Relaxed structures: MgPbO2

In a sheet of MgPbO2, every Mg atom was replaced by Cu, Zn or Cd. Each began in the structure of MgPbO2, and the atoms and the in-plane lattice relaxed within its symmetry.

A sheet of MgPbO2, relaxed in PBE (VASP):
4
Lattice="3.9941 0 0 0 3.9941 0 0 0 14.5632" pbc="T T F"
Mg 1.997 1.997 6.495
O 1.997 0 6.842
O 0 1.997 6.842
Pb 0 0 8.054

A sheet of CuPbO2, relaxed in PBE (VASP):
4
Lattice="3.8873 0 0 0 3.8873 0 0 0 14.5859" pbc="T T F"
Cu 1.944 1.944 6.503
O 1.944 0 6.844
O 0 1.944 6.844
Pb 0 0 8.126

A sheet of ZnPbO2, relaxed in PBE (VASP):
4
Lattice="3.9934 0 0 0 3.9934 0 0 0 14.5909" pbc="T T F"
Zn 1.997 1.997 6.463
O 1.997 0 6.883
O 0 1.997 6.883
Pb 0 0 8.096

A sheet of CdPbO2, relaxed in PBE (VASP):
4
Lattice="4.2607 0 0 0 4.2607 0 0 0 14.6953" pbc="T T F"
Cd 2.13 2.13 6.383
O 2.13 0 7.004
O 0 2.13 7.004
Pb 0 0 8.087
